RuNbN2 (P2/m)

This crystal was built from TaNbN2 (P2/m; itself made from NbN by substitution) by replacing Ta by Ru.

Method
VASP relaxed the cell in LDA, with PBE PAW potentials (N, Nb_sv, Ru_pv), a 520 eV cutoff, Gaussian smearing of 0.1 eV. A copy was also relaxed with the machine-learned potential PET-OMat-S and r2SCAN (VASP).

Computing times, on virtual CPUs of a shared server
Method | k-points | One run
LDA (VASP) | 6×11×5 | 2.8 min on 4 CPUs
r2SCAN (VASP) | 6×11×5 | 3.3 min on 12 CPUs
PET-OMat-S | n/a | under 1 s on 1 CPU
One run is the wall time to compute the 12-atom cell from scratch, at fixed geometry with those k-points, plus any analysis of its bands, orbitals and charges, which differs between methods.

A machine-learned potential finds that this structure, once disturbed, distorts and gains at least 88 meV per atom. The density of states is a broadened average over interpolated bands, and can be 20% or more from the value at the Fermi level itself.

Properties
Property | LDA | PET-OMat-S | r2SCAN
Formation energy (eV/atom) | −0.588 | −0.183 | n/a
Volume per atom (Å³) | 9.79 | 10.39 | 10.26
Bulk modulus (GPa) | n/a | 258 | n/a
Density of states within 0.4 eV of E_F (states/eV per atom) | 0.41 | n/a | 0.41

It has no band gap in LDA, and the states at the Fermi level are mainly Nb d and Ru d.

Stability
At 0 K, PET-OMat-S finds it unstable, with imaginary vibration at the zone centre (down to 226i cm⁻¹).

Structure
The crystal is monoclinic (P2/m). Its primitive cell in fractional coordinates:
a, b, c = 4.803, 3.159, 7.777 Å; α, β, γ = 90°, 84.89°, 90°
N 0 0 0
N 0.5 0.5 0
N 0.3519 0 0.66
N 0.1791 0.5 0.3311
N 0.8209 0.5 0.6689
N 0.6481 0 0.34
Nb 0.1799 0.5 0.8347
Nb 0 0 0.5
Nb 0.8201 0.5 0.1653
Ru 0.679 0 0.8258
Ru 0.5 0.5 0.5
Ru 0.321 0 0.1742